Hf2TaAl (P4/mmm)

This crystal was modelled from Hf2ZrAl (P4/mmm) by replacing Zr by Ta.

Method
Our DFT code relaxed the cell in r2SCAN, with our DFT code's soft PAW datasets, plane waves to 500 eV, Gaussian smearing of 0.1 eV. A copy was also relaxed with PBEsol (our DFT code).

Computing times, on virtual CPUs of a shared AMD EPYC server
Method | k-points | One run
r2SCAN (our DFT code) | 9×9×8 | 35 s on 1 CPU
PBEsol (our DFT code) | 9×9×8 | 20 s on 1 CPU
SCAN+rVV10 (VASP) | 9×9×8 | not given
SCAN (VASP) | 9×9×8 | not given
HSE06 (our DFT code) | 7×7×7 | 63 s on 2 CPUs
HISS (our DFT code) | 7×7×7 | 50 s on 2 CPUs
One run is the wall time to compute the 4-atom cell from scratch, at fixed geometry with those k-points, plus any analysis of its bands, orbitals and charges, which differs between methods.

The plasma energy is the unscreened one, from the bands' slopes on the Fermi surface, which was sampled on a fine grid of its own, and not on the k-mesh. It is not the plasmon's energy, which is shifted by transitions between bands. Among metals that have been measured, Drude fits to optical data mostly come within 10% of such values for simple and noble metals. They are up to about 40% lower for transition metals and their compounds, and lower still for strongly correlated ones. The mean over directions is a root mean square. Spin-orbit coupling can matter with Hf and Ta: in tests on metals with 5d elements, it lowered the plasma energy by 5% typically and 17% at most. The product ρλ of resistivity and mean free path follows from the Fermi surface alone, which was sampled on a fine grid of its own, and not on the k-mesh. It assumes one mean free path λ for all electrons, and gives neither ρ nor λ by itself. The smaller it is, the less resistivity a thin film's or wire's surfaces add. As a guide to real films it is rough: among metals that have been measured, fits to resistivity against thickness match it for some, and are larger for most, at times tenfold. The mean over directions is a harmonic one, and can be far from the value in any one direction: here the values in the basal plane and along c differ by a factor of up to 1.6. Spin-orbit coupling can matter with Hf and Ta: in tests on W and Pt, it raised ρλ by 10 to 25%.

Structure
Tetragonal, P4/mmm (No. 123), with a = 4.343 Å, c = 4.082 Å
Al 1c (1/2, 1/2, 0)
Ta 1a (0, 0, 0)
Hf 2e (0, 1/2, 1/2)

Properties
Method | Formation energy (eV/atom) | Volume per atom (Å³) | Drude plasma energy (mean over directions), in eV | Resistivity times mean free path, ρλ (mean over directions), in 10⁻¹⁶ Ω m²
r2SCAN | −0.171 | 19.25 | 3.95 | 12.6
PBEsol | −0.159 | 18.79 | 4.23 | 9.7

It has no band gap in r2SCAN, and the states at the Fermi level are mainly Hf d and Ta d. It has none in HSE06 or HISS either.

Stability
At 0 K, PBEsol finds an imaginary vibration in a supercell of 108 atoms, which may only come from too few k-points, though PBEsol in the program VASP finds no imaginary vibration at the zone centre.